Crystal record: Sc4AuCu2Zn (R-3m)

Sc4AuCu2Zn was derived from Sc4AgCu2Zn (R-3m) by replacing Ag by Au.

Method
Our DFT code relaxed the cell in r2SCAN, with our DFT code's soft PAW datasets, plane waves to 500 eV, Gaussian smearing of 0.1 eV. A copy was also relaxed with the hybrid HSE06 (our DFT code) and PBEsol (our DFT code).

Computing times, on virtual CPUs of a shared AMD EPYC server
Method | k-points | One run
r2SCAN (our DFT code) | 9×9×9 | 71 s on 1 CPU
PBEsol (our DFT code) | 9×9×9 | 48 s on 1 CPU
rMS-RPBEl (VASP) | 9×9×9 | not given
r2SCAN+SOC (our DFT code) | 9×9×9 | 2 min on 2 CPUs
HSE06 (our DFT code) | 7×7×7 | 84 s on 8 CPUs
One run is the wall time to compute the 8-atom cell from scratch, at fixed geometry with those k-points, plus any analysis of its bands, orbitals and charges, which differs between methods.

HSE06 tends to make a metal's bands too wide and its moments too large, so a GGA is often nearer to measurement. The density of states is a broadened average over interpolated bands, and can be 20% or more from the value at the Fermi level itself.

Properties
Formation energy (eV/atom): r2SCAN gives −0.473, HSE06 gives −0.468, PBEsol gives −0.440
Volume per atom (Å³): r2SCAN gives 17.99, HSE06 gives 18.35, PBEsol gives 17.54
Bulk modulus (GPa): r2SCAN gives 97, HSE06 gives 91, PBEsol gives 99
Density of states at E_F (states/eV per atom): r2SCAN gives 0.67, HSE06 gives 0.52, PBEsol gives 0.78
Shear modulus (GPa): r2SCAN gives 44, HSE06 gives 48, PBEsol gives 41
Debye temperature from elasticity (K): r2SCAN gives 328, HSE06 gives 343, PBEsol gives 316

It has no band gap in r2SCAN, and the states at the Fermi level are mainly Sc d. It has none in HSE06 either.

Stability
At 0 K, PBEsol finds no imaginary vibration at the zone centre.

Structure
The crystal is trigonal (R-3m). Its primitive cell in extended XYZ format, in Å:
8
Lattice="-4.6628 0 0 2.3314 -4.0381 0 2.3314 1.346 7.6438" pbc="T T T"
Sc 0 0 2.871
Sc 0 -2.692 4.773
Sc -2.331 -1.346 0.969
Sc 2.331 -1.346 6.675
Cu 0 0 5.624
Cu 0 -2.692 2.02
Zn 2.331 -1.346 3.822
Au 0 0 0